Relaxed structures: InSnGaF6

The amount of Pb in InSnGaF6 was varied, by putting it in place of one In atom in cells of 54 and 36 atoms. In each cell the atoms and the lattice relaxed.

Pb substituting for In in InSnGaF6 (P3), 16.7% Pb, relaxed in rVV10:
{"group": "R3", "cell": {"a": 10.065, "c": 29.364}, "sites": [["F", "9b", 0.0224, 0.1904, 0.4436], ["F", "9b", 0.0259, 0.1824, 0.9474], ["F", "9b", 0.0273, 0.1934, 0.2791], ["F", "9b", 0.0368, 0.1943, 0.612], ["F", "9b", 0.0425, 0.1885, 0.109], ["F", "9b", 0.0484, 0.2053, 0.7764], ["F", "9b", 0.1698, 0.3557, 0.3727], ["F", "9b", 0.1708, 0.3464, 0.8747], ["F", "9b", 0.1716, 0.3535, 0.2074], ["F", "9b", 0.172, 0.3461, 0.037], ["F", "9b", 0.1777, 0.3555, 0.5408], ["F", "9b", 0.1853, 0.8121, 0.7054], ["Ga", "9b", 0.0005, 0.3272, 0.0744], ["Ga", "9b", 0.0055, 0.3372, 0.5768], ["In", "3a", 0, 0, 0.1743], ["In", "3a", 0, 0, 0.3414], ["In", "3a", 0, 0, 0.5074], ["In", "3a", 0, 0, 0.6753], ["In", "3a", 0, 0, 0.8401], ["Pb", "3a", 0, 0, 0.0068], ["Sn", "9b", 0.0017, 0.6735, 0.4261], ["Sn", "9b", 0.0076, 0.6739, 0.2605]]}

Pb substituting for In in InSnGaF6 (P3), 16.7% Pb, relaxed in r2SCAN+rVV10 (doubtful):
{"group": "R3", "cell": {"a": 9.883, "c": 29.147}, "sites": [["F", "9b", 0.001, 0.1672, 0.1088], ["F", "9b", 0.0023, 0.1766, 0.6124], ["F", "9b", 0.0046, 0.5017, 0.5428], ["F", "9b", 0.0119, 0.5067, 0.7052], ["F", "9b", 0.0126, 0.1834, 0.7762], ["F", "9b", 0.158, 0.4893, 0.9459], ["F", "9b", 0.1617, 0.3339, 0.2084], ["F", "9b", 0.1617, 0.3337, 0.3734], ["F", "9b", 0.1618, 0.4849, 0.1097], ["F", "9b", 0.1637, 0.4962, 0.6148], ["F", "9b", 0.1684, 0.3369, 0.5427], ["F", "9b", 0.173, 0.8264, 0.7051], ["Ga", "9b", 0.0005, 0.3288, 0.075], ["Ga", "9b", 0.0045, 0.3373, 0.578], ["In", "3a", 0, 0, 0.1712], ["In", "3a", 0, 0, 0.3394], ["In", "3a", 0, 0, 0.504], ["In", "3a", 0, 0, 0.6727], ["In", "3a", 0, 0, 0.8378], ["Pb", "3a", 0, 0, 0.0063], ["Sn", "9b", 0.0005, 0.6587, 0.9257], ["Sn", "9b", 0.0034, 0.6691, 0.4239]]}

Pb substituting for In in InSnGaF6 (P3), 25% Pb, relaxed in rVV10 (doubtful):
36
Lattice="5.8155 -0.0019 4.8507 -2.9177 5.0254 4.8601 0.0026 -10.0404 4.8532" pbc="T T T"
Pb -0.003 -0.027 0.195
Sn 0.057 -3.384 2.736
F 1.366 -1.05 3.23
F 0.303 1.775 3.286
In 2.933 -5.079 5.098
In -0.042 0.001 5.098
F 4.529 -2.275 5.92
F 2.786 -0.027 5.884
F 1.463 -7.429 5.985
F -0.222 -5.04 6.01
F 1.594 -2.683 5.986
F -1.398 2.465 5.976
F 1.482 2.694 6.032
F -1.42 -2.404 6.067
Ga 2.97 -1.674 6.971
Ga -0.051 -6.704 7.059
Ga -0.029 3.39 7.068
Sn 2.842 -8.295 7.623
Sn 0.066 -3.36 7.572
Sn 2.813 1.566 7.58
F 3.317 -3.224 8.043
F 1.513 -1.038 8.043
F 4.232 -0.561 7.951
F 4.304 -6.169 8.138
F -1.575 -6.131 8.136
F 1.221 -5.654 8.066
F -1.692 -0.671 8.147
F 0.168 1.8 8.11
F 1.241 4.422 8.135
In 2.887 -4.989 9.965
F 4.478 -7.786 10.879
F -0.272 -5.006 10.866
F 1.547 -2.65 10.903
F 2.75 -0.045 10.893
Ga 2.895 -1.707 11.958
F 3.146 -3.31 13.04
